TaV5N10 (Cm)

This crystal was built from Ta3N5 (Cmcm) by replacing 83.3% of the Ta by V in an ordered pattern.

Structure relaxed by r2SCAN in the program VASP. Also run on that structure: the hybrid HSE06 (VASP). Relaxed separately: PBEsol (VASP).

Computing times, on virtual CPUs of a shared AMD EPYC server
Method | k-points | One run
r2SCAN (VASP) | 9×9×3 | 4.4 min on 8 CPUs
PBEsol (VASP) | 9×9×3 | 3.6 min on 6 CPUs
rMS-RPBEl (VASP) | 9×9×3 | 17 min on 2 CPUs
HSE06 (VASP) | 5×5×2 | 74 min on 16 CPUs
One run is the wall time to compute the 16-atom cell from scratch, at fixed geometry with those k-points, plus any analysis of its bands, orbitals and charges, which differs between methods. Semilocal runs correct the energies, forces and stresses of HSE06 (VASP) for a coarse k-mesh, and a single run's time leaves them out.

A machine-learned potential finds that this structure, once disturbed, distorts and gains at least 18 meV per atom. The HSE06 k-mesh is coarse, which can put its gap about 0.05 eV off.

The crystal is monoclinic (Cm). Its primitive cell in POSCAR format:
TaV5N10
1.0
1.878 -4.8197 0.065
1.878 4.8197 -0.065
0 -0.1305 9.7142
N V Ta
10 5 1
Direct
0.2459 0.7541 0.2572
0.7555 0.2445 0.7391
0.9506 0.0494 0.1318
0.0555 0.9445 0.8879
0.0493 0.9507 0.6243
0.958 0.042 0.3844
0.681 0.319 0.0844
0.3096 0.6904 0.911
0.3209 0.6791 0.5687
0.6857 0.3143 0.4287
0.7841 0.2159 0.2555
0.215 0.785 0.733
0.8814 0.1186 0.5616
0.1334 0.8666 0.433
0.1174 0.8826 0.0567
0.8567 0.1433 0.9428

Ta has 6 N at 1.96 to 2.23 Å; V has 6 N at 1.75 to 2.34 Å.

Property | Method and value
Band gap (eV) | r2SCAN gives 0.50, HSE06 gives 1.09, PBEsol gives 0.19
Formation energy (eV/atom) | r2SCAN gives −0.815, PBEsol gives −0.735
Volume per atom (Å³) | r2SCAN gives 10.99, PBEsol gives 10.79

In r2SCAN the gap is indirect; the valence edge is mainly N p; the conduction edge is mainly V d.

At 0 K, the machine-learned potential MACE-MPA-0 finds no imaginary vibration in a supercell of 64 atoms.